Crystal record: GeAs2CS5 (P3m1)

GeAs2CS5 was built from GeAs2CTe5 (P3m1; itself made from Ge2As2Te5 by substitution) by replacing Te by S.

How was it computed?
We optimised the atoms and lattice with plane-wave rev-vdW-DF2 in VASP, keeping the symmetry.

Computing times, on virtual CPUs of a shared server
Method | k-points | One run
rev-vdW-DF2 (VASP) | 10×10×2 | 2.6 min on 4 CPUs
r2SCAN+rVV10 (VASP) | 10×10×2 | 10 min on 1 CPU
One run is the wall time to compute the 9-atom cell from scratch, at fixed geometry with those k-points, plus any analysis of its bands, orbitals and charges, which differs between methods.

An atom moved by 1.1 Å as the cell relaxed, so its bonds may not be those that it was built with. A machine-learned potential finds that this structure, once disturbed, distorts and gains at least 299 meV per atom. The density of states is a broadened average over interpolated bands, and can be 20% or more from the value at the Fermi level itself. The formation energy's elemental references include diamond-cubic C and the S8 molecule.

Where are the atoms?
The crystal is trigonal (P3m1). Its primitive cell in fractional coordinates:
a, b, c = 3.422, 3.422, 16.195 Å; α, β, γ = 90°, 90°, 120°
C 0.3333 0.6667 0.6988
Ge 0.6667 0.3333 0.3911
As 0 0 0.8229
As 0 0 0.1763
S 0.6667 0.3333 0.6525
S 0.3333 0.6667 0.9156
S 0.6667 0.3333 0.0847
S 0 0 0.4758
S 0.3333 0.6667 0.2824

What is known of its stability?
In rev-vdW-DF2 it is unstable against its elements.

What does the calculation predict?
Property | rev-vdW-DF2
Formation energy (eV/atom) | 0.319
Volume per atom (Å³) | 18.24
Density of states at E_F (states/eV per atom) | 0.45

It has no band gap in rev-vdW-DF2.